Computed properties of Mn3Co2NiPb6 (Cmmm)

This crystal was built from MnCoGe2 (P6/mmm; itself made from FeGe by substitution) by replacing 33.3% of the Co by Ir in an ordered pattern, then replacing Ir by Ni, then replacing Ge by Pb.

The geometry is from PBEsol (420 eV cutoff) under symmetry constraints. Values from the machine-learned potential MACE-MPA-0 follow a separate relaxation.

Computing times, on virtual CPUs of a shared Intel Xeon (Granite Rapids) server
Method | k-points | One run
PBEsol | 7×7×4 | 2.3 min on 8 CPUs
r2SCAN | 7×7×4 | 1.7 min on 12 CPUs
MACE-MPA-0 | n/a | under 1 s on 1 CPU
One run is the wall time to compute the 12-atom cell from scratch, at fixed geometry with those k-points, plus any analysis of its bands, orbitals and charges, which differs between methods.

The formation energy's elemental references include antiferromagnetic fcc Mn. Bulk Mn3Co2NiPb6 was computed with parallel spins. At its relaxed geometry under PBEsol, the lower of two antiparallel starts ends within 15 meV per magnetic atom, so the true order is left open.

Property | PBEsol | MACE-MPA-0
Formation energy (eV/atom) | 0.283 | 0.300
Spin moment per atom (μB) | 0.53 | n/a
Volume per atom (Å³) | 18.75 | 20.61
Bulk modulus (GPa) | n/a | 60

It has no band gap in PBEsol, and the states at the Fermi level are mainly Mn d and Co d. r2SCAN in a DFT program disagrees on the spin moment per atom, giving 1.24 μB.

At 0 K, MACE-MPA-0 finds no imaginary vibration in a supercell of 48 atoms. In PBEsol it is unstable against its elements.

The crystal is orthorhombic (Cmmm). Its primitive cell in JSON:
{"lattice_angstrom": [[5.443, 0.0, 0.0], [-2.7215, 4.6431, 0.0], [0.0, 0.0, 8.904]], "species": ["Mn", "Mn", "Mn", "Ni", "Co", "Co", "Pb", "Pb", "Pb", "Pb", "Pb", "Pb"], "fractional": [[0.5, 0.0, 0.5], [0.5, 0.5, 0.5], [0.0, 0.5, 0.5], [0.5, 0.0, 0.0], [0.5, 0.5, 0.0], [0.0, 0.5, 0.0], [0.0, 0.0, 0.0], [0.3313, 0.6626, 0.2433], [0.6687, 0.3374, 0.2433], [0.0, 0.0, 0.5], [0.3313, 0.6626, 0.7567], [0.6687, 0.3374, 0.7567]]}